Computed properties of K4SeSO6 (P3m1)

This crystal was derived from K2SO3 (P-3m1) by replacing 50% of the S by Se in an ordered pattern.

How was it computed?
Structure relaxed by r2SCAN in our DFT code. Also run on that structure: G0W0@HSE06 (VASP). Relaxed separately: PBEsol (our DFT code).

Computing times, on virtual CPUs of a shared AMD EPYC server
Method | k-points | One run
r2SCAN (our DFT code) | 5×5×3 | 44 s on 1 CPU
PBEsol (our DFT code) | 5×5×3 | 28 s on 1 CPU
OFR2 (VASP) | 5×5×3 | not given
r2SCAN+D3(BJ) (our DFT code) | 5×5×3 | 18 s on 1 CPU
HSE06 (VASP) | 3×3×2 | not given
RS-DDH (VASP) | 3×3×2 | not given
G0W0@HSE06 (VASP) | 3×3×2 | not given
evGW0@PBEsol (VASP) | 3×3×2 | not given
G0W0+BSE (VASP) | 4×4×3 | not given
One run is the wall time to compute the 12-atom cell from scratch, at fixed geometry with those k-points, plus any analysis of its bands, orbitals and charges, which differs between methods. One run of RS-DDH (VASP) leaves out the run for its permittivity. The time of a method with +BSE in its name includes its semilocal bands and screening, but not the run whose gap it borrows.

The G0W0@HSE06 gap is rough, as its basis and k-mesh aren't fully converged. The formation energy's elemental references include the S8 molecule.

What does the calculation predict?
Property | r2SCAN | G0W0@HSE06 | PBEsol
Band gap (eV) | 4.77 | 7.73 | 4.30
Formation energy (eV/atom) | −1.732 | n/a | −1.652
Volume per atom (Å³) | 18.40 | n/a | 18.35
Mean static permittivity | 8.2 | n/a | 10.9

In r2SCAN the gap is indirect; the valence edge is mainly O p. The self-consistent evGW0@PBEsol in the program VASP gives a band gap of 7.41 eV. Local-orbital LDA in the program SIESTA disagrees on the volume per atom, giving 16.97 Å³. Excitons were added by the Bethe-Salpeter equation (G0W0+BSE, in VASP), on PBEsol bands moved rigidly to the gap of G0W0@HSE06. In tests, such excitons' binding energies lay up to 35% above those of published calculations. The ions are held still. In a polar crystal their screening weakens the real binding, at times severalfold if it is well under 1 eV. The equation's k-mesh and limited bands can put its refractive index 5% off, or 10% near the absorption edge. Too narrow a borrowed gap puts the excitons too low by as much, and an index too high. In G0W0+BSE, the lowest direct exciton's binding energy is 2.07 eV, the lowest bright exciton's energy is 6.08 eV and the mean refractive index at 589 nm is 1.62. The binding energy counts from the smallest direct gap, and that exciton is dark or weak.

What is known of its stability?
At 0 K, r2SCAN finds it unstable, with imaginary vibration at the zone centre (down to 62i cm⁻¹).

Where are the atoms?
{"space_group": "P3m1 (No. 156)", "abc_angstrom": [6.047, 6.047, 6.971], "angles": [90, 90, 120], "sites": [["O", "3d", 0.1881, 0.3763, 0.7719], ["O", "3d", 0.3987, 0.1993, 0.235], ["Se", "1b", 0.3333, 0.6667, 0.6659], ["S", "1c", 0.6667, 0.3333, 0.323], ["K", "1a", 0, 0, 0.0088], ["K", "1a", 0, 0, 0.501], ["K", "1b", 0.3333, 0.6667, 0.1471], ["K", "1c", 0.6667, 0.3333, 0.8334]]}